MnCrP2 (P63/mmc)

This crystal was built from MnWN2 (P63/mmc) by replacing N by P, then replacing W by Cr.

How was it computed?
PBEsol: plane-wave DFT (our DFT code), gave the structure
HSE06: hybrid DFT (our DFT code), relaxed for itself
PET-OMat-S: machine-learned potential, relaxed for itself
r2SCAN: meta-GGA DFT (our DFT code), relaxed for itself

Computing times, on virtual CPUs of a shared AMD EPYC server
Method | k-points | One run
PBEsol (our DFT code) | 13×13×3 | 37 s on 1 CPU
r2SCAN (our DFT code) | 13×13×3 | 44 s on 1 CPU
r2SCAN-L (VASP) | 13×13×3 | not given
HSE06 (our DFT code) | 11×11×3 | 39 s on 12 CPUs
PET-OMat-S | n/a | under 1 s on 1 CPU
PBEsol+DMFT (w2dynamics) | 18×18×4 | not given
One run is the wall time to compute the 8-atom cell from scratch, at fixed geometry with those k-points, plus any analysis of its bands, orbitals and charges, which differs between methods. DMFT's k-points and times are for primitive cells, which can have fewer atoms, and one run covers its bands and all the iterations of its loop.

The formation energy's elemental references include antiferromagnetic fcc Mn and orthorhombic P. HSE06 tends to make a metal's bands too wide and its moments too large, so a GGA is often nearer to measurement. The density of states is a broadened average over interpolated bands, and can be 20% or more from the value at the Fermi level itself. The spins were started parallel, and another order may lie lower.

Where are the atoms?
The crystal is hexagonal (P63/mmc). Its primitive cell in POSCAR format:
MnCrP2
1.0
3.1043 0 0
-1.5522 2.6884 0
0 0 11.4087
P Mn Cr
4 2 2
Direct
0.3333 0.6667 0.1237
0.6667 0.3333 0.8763
0.6667 0.3333 0.6237
0.3333 0.6667 0.3763
0 0 0
0 0 0.5
0 0 0.25
0 0 0.75

What is known of its stability?
At 0 K, PBEsol finds no imaginary vibration at the zone centre, though HSE06 finds it unstable, with imaginary vibration at the zone centre (down to 81i cm⁻¹).

What does the calculation predict?
Property | PBEsol | HSE06 | PET-OMat-S | r2SCAN
Formation energy (eV/atom) | −0.597 | n/a | −0.512 | n/a
Spin moment per atom (μB) | 0.29 | 1.75 | n/a | 0.52
Volume per atom (Å³) | 11.90 | n/a | 12.36 | n/a
Bulk modulus (GPa) | 182 | n/a | 154 | n/a
Density of states at E_F (states/eV per atom) | 0.63 | 0.34 | n/a | 0.55
Shear modulus (GPa) | 117 | n/a | 90 | n/a

It has no band gap in PBEsol, and the states at the Fermi level are mainly Mn d and Cr d. It has none in HSE06 either. Dynamical mean-field theory (PBEsol+DMFT in w2dynamics; U = 4.5 eV and J = 0.7 eV on Cr d; U = 6 eV and J = 0.76 eV on Mn d; a static U of 2 eV on P p) describes the paramagnet at 600 K. Such results depend on U and J, and some true Mott insulators stay metals. The paramagnet is a metal whose quasiparticles are damped, so its mass enhancement is rough. It has a mass enhancement of 2.2 and unscreened d moments of up to 1.0 μB.